Relaxed structures: LaSnBi2

In LaSnBi2, a fraction x of the La atoms was replaced by Ce. Every composition used one cell of 12 atoms with 3 of these sites, and the atoms and the lattice relaxed.

LaSnBi2 (C2/m), relaxed in PBEsol (VASP):
{"group": "C2/m", "cell": {"a": 6.927, "b": 6.937, "c": 4.815, "beta": 90.1}, "sites": [["Bi", "4f", 0.25, 0.25, 0.5], ["La", "2a", 0, 0, 0], ["Sn", "2b", 0, 0.5, 0]]}

La2CeSn3Bi6 (C2/m), relaxed in r2SCAN (our DFT code):
{"group": "C2/m", "cell": {"a": 11.788, "b": 7.156, "c": 8.488, "beta": 93.59}, "sites": [["Bi", "4e", 0.25, 0.25, 0], ["Bi", "8j", 0.0788, 0.2473, 0.3271], ["Ce", "2a", 0, 0, 0], ["La", "4i", 0.1701, 0.5, 0.6542], ["Sn", "2b", 0, 0.5, 0], ["Sn", "4i", 0.1644, 0, 0.6699]]}

CeSnBi2 (C2/m), relaxed in PBEsol (VASP):
{"group": "C2/m", "cell": {"a": 6.892, "b": 6.919, "c": 4.606, "beta": 90.16}, "sites": [["Bi", "4f", 0.25, 0.25, 0.5], ["Ce", "2a", 0, 0, 0], ["Sn", "2b", 0, 0.5, 0]]}
